TaCuAl (P4/nmm)

This crystal was built from TaAuAl (P4/nmm) by replacing Au by Cu.

Method
Our DFT code relaxed the cell in r2SCAN, with our DFT code's soft PAW datasets, plane waves to 500 eV, Gaussian smearing of 0.1 eV. A copy was also relaxed with PBEsol (our DFT code).

Computing times, on virtual CPUs of a shared AMD EPYC server
Method | k-points | One run
r2SCAN (our DFT code) | 12×12×5 | 46 s on 1 CPU
PBEsol (our DFT code) | 12×12×5 | 40 s on 1 CPU
rMS-RPBEl (VASP) | 12×12×5 | not given
r2SCAN+SOC (our DFT code) | 12×12×5 | 1.8 min on 1 CPU
HSE06 (our DFT code) | 10×10×4 | 1.9 min on 4 CPUs
One run is the wall time to compute the 6-atom cell from scratch, at fixed geometry with those k-points, plus any analysis of its bands, orbitals and charges, which differs between methods.

A machine-learned potential finds that this structure, once disturbed, distorts and gains at least 14 meV per atom. The plasma energy is the unscreened one, from the bands' slopes on the Fermi surface, which was sampled on a fine grid of its own, and not on the k-mesh. It is not the plasmon's energy, which is shifted by transitions between bands. Among metals that have been measured, Drude fits to optical data mostly come within 10% of such values for simple and noble metals. They are up to about 40% lower for transition metals and their compounds, and lower still for strongly correlated ones. The mean over directions is a root mean square, and can be far from the value in any one direction: here the values in the basal plane and along c differ by a factor of up to 1.7. Spin-orbit coupling can matter with Ta: in tests on metals with 5d elements, it lowered the plasma energy by 5% typically and 17% at most. The product ρλ of resistivity and mean free path follows from the Fermi surface alone, which was sampled on a fine grid of its own, and not on the k-mesh. It assumes one mean free path λ for all electrons, and gives neither ρ nor λ by itself. The smaller it is, the less resistivity a thin film's or wire's surfaces add. As a guide to real films it is rough: among metals that have been measured, fits to resistivity against thickness match it for some, and are larger for most, at times tenfold. The mean over directions is a harmonic one, and can be far from the value in any one direction: here the values in the basal plane and along c differ by a factor of up to 2.7. Spin-orbit coupling can matter with Ta: in tests on W and Pt, it raised ρλ by 10 to 25%.

Structure
The crystal is tetragonal (P4/nmm). Its primitive cell in POSCAR format:
TaCuAl
1.0
3.3001 0 0
0 3.3001 0
0 0 8.4415
Al Ta Cu
2 2 2
Direct
0.5 0 0.7263
0 0.5 0.2737
0.5 0 0.081
0 0.5 0.919
0.5 0 0.418
0 0.5 0.582

Properties
Property | r2SCAN | PBEsol
Formation energy (eV/atom) | −0.058 | −0.049
Volume per atom (Å³) | 15.32 | 15.13
Drude plasma energy (mean over directions), in eV | 4.63 | 4.59
Resistivity times mean free path, ρλ (mean over directions), in 10⁻¹⁶ Ω m² | 12.2 | 11.7

It has no band gap in r2SCAN. It has none in HSE06 either.

Stability
At 0 K, PBEsol finds no imaginary vibration at the zone centre, though the machine-learned potential PET-OMat-S finds it unstable, with imaginary vibration in a supercell of 24 atoms (down to 63i cm⁻¹).